Relaxed structures: Ba2ZrTiO6

A uniaxial stress strained Ba2ZrTiO6 along [110]. Positive strain is tensile. Indices refer to the conventional cell of the ordered crystal (P4/mmm). On the cubic axes of the simpler crystal in which Ti and Zr aren't told apart, [110] is of the type <100>. The atoms and the rest of the lattice relaxed, so that the only stress is the imposed one.

Ba2ZrTiO6 (P4/mmm), -1% uniaxial strain along [110], relaxed in PBEsol (Quantum ESPRESSO):
{"group": "Cmmm", "cell": {"a": 8.049, "b": 8.15, "c": 4.111}, "sites": [["Ba", "4f", 0.25, 0.25, 0.5], ["O", "2c", 0, 0.5, 0.5], ["O", "2d", 0, 0, 0.5], ["O", "4g", 0.2417, 0, 0], ["O", "4i", 0, 0.2422, 0], ["Ti", "2a", 0, 0, 0], ["Zr", "2b", 0, 0.5, 0]]}

Ba2ZrTiO6 (P4/mmm), -2% uniaxial strain along [110], relaxed in PBEsol (Quantum ESPRESSO):
{"group": "Cmmm", "cell": {"a": 7.968, "b": 8.171, "c": 4.121}, "sites": [["Ba", "4f", 0.25, 0.25, 0.5], ["O", "2c", 0, 0.5, 0.5], ["O", "2d", 0, 0, 0.5], ["O", "4g", 0.2414, 0, 0], ["O", "4i", 0, 0.2424, 0], ["Ti", "2a", 0, 0, 0], ["Zr", "2b", 0, 0.5, 0]]}

Ba2ZrTiO6 (P4/mmm), -3% uniaxial strain along [110], relaxed in PBEsol (Quantum ESPRESSO):
{"group": "Cmmm", "cell": {"a": 7.886, "b": 8.192, "c": 4.131}, "sites": [["Ba", "4f", 0.25, 0.25, 0.5], ["O", "2c", 0, 0.5, 0.5], ["O", "2d", 0, 0, 0.5], ["O", "4g", 0.2412, 0, 0], ["O", "4i", 0, 0.2426, 0], ["Ti", "2a", 0, 0, 0], ["Zr", "2b", 0, 0.5, 0]]}

Ba2ZrTiO6 (P4/mmm), -3% uniaxial strain along [110], other dimensions held, relaxed in PBEsol (Quantum ESPRESSO):
{"group": "Cmmm", "cell": {"a": 7.886, "b": 8.13, "c": 4.102}, "sites": [["Ba", "4f", 0.25, 0.25, 0.5], ["O", "2c", 0, 0.5, 0.5], ["O", "2d", 0, 0, 0.5], ["O", "4g", 0.2413, 0, 0], ["O", "4i", 0, 0.2424, 0], ["Ti", "2a", 0, 0, 0], ["Zr", "2b", 0, 0.5, 0]]}
